Relaxed structures: HfTaTe4

Sheets with different numbers of (001) layers were taken from layered HfTaTe4, stacked as in the bulk. Indices refer to the conventional cell of the ordered crystal (P2/m). On the hexagonal axes of the simpler crystal in which Hf and Ta aren't told apart, (001) is of the type {0001}. Each sheet stands free in vacuum, and its atoms and in-plane lattice relaxed.

HfTaTe4 (P2/m), relaxed in PBE+D3(BJ) (GPAW):
{"group": "P2/m", "cell": {"a": 6.498, "b": 3.742, "c": 6.555, "beta": 90.05}, "sites": [["Hf", "1a", 0, 0, 0], ["Ta", "1e", 0.5, 0.5, 0], ["Te", "2m", 0.3381, 0, 0.7251], ["Te", "2n", 0.1727, 0.5, 0.279]]}

A sheet of HfTaTe4 (P2/m), 1 layer, relaxed in PBE+D3(BJ) (GPAW):
6
Lattice="3.7591 0 0 0 6.5239 0 0 0 16.6555" pbc="T T F"
Te 0 2.212 6.526
Te 1.88 5.403 6.496
Hf 0 0 8.328
Ta 1.88 3.262 8.328
Te 0 4.312 10.13
Te 1.88 1.121 10.16

A sheet of HfTaTe4 (P2/m), 2 layers, relaxed in PBE+D3(BJ) (GPAW):
12
Lattice="3.7533 0 0 0 6.5013 0 0 0 23.2345" pbc="T T F"
Te 0 2.211 6.515
Te 1.877 5.383 6.487
Hf 0 0.006 8.321
Ta 1.877 3.251 8.336
Te 1.877 1.119 10.149
Te 0 4.307 10.123
Te 0 2.187 13.112
Te 1.877 5.376 13.085
Ta 1.877 3.244 14.899
Hf 0 6.489 14.913
Te 1.877 1.112 16.748
Te 0 4.284 16.72
